Crystal record: SrFeSO2 (P4/mmm)

The starting structure is that of SrFeO3 (Pm-3m), with 1/3 of the O replaced by S in one ordered arrangement.

How was it computed?
PBEsol: plane-wave DFT (Quantum ESPRESSO), gave the structure
CHGNet 0.3.0: machine-learned potential, relaxed for itself
r2SCAN: meta-GGA DFT (VASP), at the PBEsol geometry

Computing times, on virtual CPUs of a shared server
Method | k-points | One run
PBEsol (Quantum ESPRESSO) | 9×9×8 | 2.2 min on 2 CPUs
r2SCAN (VASP) | 9×9×8 | not given
CHGNet 0.3.0 | n/a | under 1 s on 1 CPU
One run is the wall time to compute the 5-atom cell from scratch, at fixed geometry with those k-points, plus any analysis of its bands, orbitals and charges, which differs between methods.

A machine-learned potential finds that this structure, once disturbed, distorts and gains at least 102 meV per atom. The formation energy's elemental references include the S8 molecule. Bulk SrFeSO2 was computed with parallel spins. At its relaxed geometry under PBEsol, the lower of two antiparallel starts ends within 15 meV per magnetic atom, so the true order is left open.

Where are the atoms?
{"space_group": "P4/mmm (No. 123)", "abc_angstrom": [3.911, 3.911, 4.531], "angles": [90, 90, 90], "sites": [["O", "2e", 0, 0.5, 0.5], ["S", "1c", 0.5, 0.5, 0], ["Fe", "1d", 0.5, 0.5, 0.5], ["Sr", "1a", 0, 0, 0]]}

What does the calculation predict?
Property | Method and value
Formation energy (eV/atom) | PBEsol gives −1.485
Spin moment per atom (μB) | PBEsol gives 0.72, r2SCAN gives 0.78
Volume per atom (Å³) | PBEsol gives 13.86, CHGNet 0.3.0 gives 14.89
Bulk modulus (GPa) | CHGNet 0.3.0 gives 84

It has no band gap in PBEsol, and the states at the Fermi level are mainly Fe d and O p.

What is known of its stability?
At 0 K, CHGNet 0.3.0 finds it unstable, with imaginary vibration at the zone centre (down to 173i cm⁻¹).